Relaxed structures: ZnCdSeTe

A uniaxial stress strained ZnCdSeTe along [010]. Positive strain is tensile. Indices refer to the conventional cell of the ordered crystal (Pmm2). The atoms and the rest of the lattice relaxed, so that the only stress is the imposed one.

ZnCdSeTe (Pmm2), relaxed in PBEsol (GPAW):
{"group": "Pmm2", "cell": {"a": 4.269, "b": 4.285, "c": 18.255}, "sites": [["Cd", "1b", 0, 0.5, 0.2444], ["Cd", "1c", 0.5, 0, 0.076], ["Cd", "1c", 0.5, 0, 0.4359], ["Se", "1d", 0.5, 0.5, 0.1598], ["Se", "1d", 0.5, 0.5, 0.5203], ["Se", "1d", 0.5, 0.5, 0.8265], ["Te", "1a", 0, 0, 0.3398], ["Te", "1a", 0, 0, 0.6731], ["Te", "1a", 0, 0, 0.9796], ["Zn", "1b", 0, 0.5, 0.591], ["Zn", "1b", 0, 0.5, 0.898], ["Zn", "1c", 0.5, 0, 0.7557]]}

ZnCdSeTe (Pmm2), -2% uniaxial strain along [010], relaxed in PBEsol (GPAW):
{"group": "Pmm2", "cell": {"a": 4.199, "b": 4.269, "c": 18.484}, "sites": [["Cd", "1b", 0, 0.5, 0.565], ["Cd", "1b", 0, 0.5, 0.9247], ["Cd", "1c", 0.5, 0, 0.7563], ["Se", "1d", 0.5, 0.5, 0.1729], ["Se", "1d", 0.5, 0.5, 0.4792], ["Se", "1d", 0.5, 0.5, 0.8395], ["Te", "1a", 0, 0, 0.0196], ["Te", "1a", 0, 0, 0.3263], ["Te", "1a", 0, 0, 0.6596], ["Zn", "1b", 0, 0.5, 0.2449], ["Zn", "1c", 0.5, 0, 0.1024], ["Zn", "1c", 0.5, 0, 0.4096]]}

ZnCdSeTe (Pmm2), -1% uniaxial strain along [010], relaxed in PBEsol (GPAW):
{"group": "Pmm2", "cell": {"a": 4.242, "b": 4.269, "c": 18.371}, "sites": [["Cd", "1b", 0, 0.5, 0.5645], ["Cd", "1b", 0, 0.5, 0.9243], ["Cd", "1c", 0.5, 0, 0.756], ["Se", "1d", 0.5, 0.5, 0.1732], ["Se", "1d", 0.5, 0.5, 0.4795], ["Se", "1d", 0.5, 0.5, 0.8398], ["Te", "1a", 0, 0, 0.02], ["Te", "1a", 0, 0, 0.3266], ["Te", "1a", 0, 0, 0.6599], ["Zn", "1b", 0, 0.5, 0.2446], ["Zn", "1c", 0.5, 0, 0.1022], ["Zn", "1c", 0.5, 0, 0.4093]]}

ZnCdSeTe (Pmm2), +1% uniaxial strain along [010], relaxed in PBEsol (GPAW):
{"group": "Pmm2", "cell": {"a": 4.269, "b": 4.328, "c": 18.137}, "sites": [["Cd", "1b", 0, 0.5, 0.2447], ["Cd", "1c", 0.5, 0, 0.0764], ["Cd", "1c", 0.5, 0, 0.4364], ["Se", "1d", 0.5, 0.5, 0.1595], ["Se", "1d", 0.5, 0.5, 0.52], ["Se", "1d", 0.5, 0.5, 0.8262], ["Te", "1a", 0, 0, 0.3395], ["Te", "1a", 0, 0, 0.6728], ["Te", "1a", 0, 0, 0.9792], ["Zn", "1b", 0, 0.5, 0.5913], ["Zn", "1b", 0, 0.5, 0.8982], ["Zn", "1c", 0.5, 0, 0.7559]]}

ZnCdSeTe (Pmm2), +2% uniaxial strain along [010], relaxed in PBEsol (GPAW):
{"group": "Pmm2", "cell": {"a": 4.269, "b": 4.371, "c": 18.017}, "sites": [["Cd", "1b", 0, 0.5, 0.245], ["Cd", "1c", 0.5, 0, 0.0767], ["Cd", "1c", 0.5, 0, 0.4368], ["Se", "1d", 0.5, 0.5, 0.1592], ["Se", "1d", 0.5, 0.5, 0.5198], ["Se", "1d", 0.5, 0.5, 0.8259], ["Te", "1a", 0, 0, 0.3392], ["Te", "1a", 0, 0, 0.6725], ["Te", "1a", 0, 0, 0.9788], ["Zn", "1b", 0, 0.5, 0.5916], ["Zn", "1b", 0, 0.5, 0.8983], ["Zn", "1c", 0.5, 0, 0.7562]]}

ZnCdSeTe (Pmm2), +2% uniaxial strain along [010], other dimensions held, relaxed in PBEsol (GPAW):
{"group": "Pmm2", "cell": {"a": 4.269, "b": 4.371, "c": 18.255}, "sites": [["Cd", "1b", 0, 0.5, 0.245], ["Cd", "1c", 0.5, 0, 0.0768], ["Cd", "1c", 0.5, 0, 0.4365], ["Se", "1d", 0.5, 0.5, 0.1593], ["Se", "1d", 0.5, 0.5, 0.5196], ["Se", "1d", 0.5, 0.5, 0.826], ["Te", "1a", 0, 0, 0.3392], ["Te", "1a", 0, 0, 0.6724], ["Te", "1a", 0, 0, 0.9791], ["Zn", "1b", 0, 0.5, 0.5915], ["Zn", "1b", 0, 0.5, 0.8986], ["Zn", "1c", 0.5, 0, 0.7561]]}
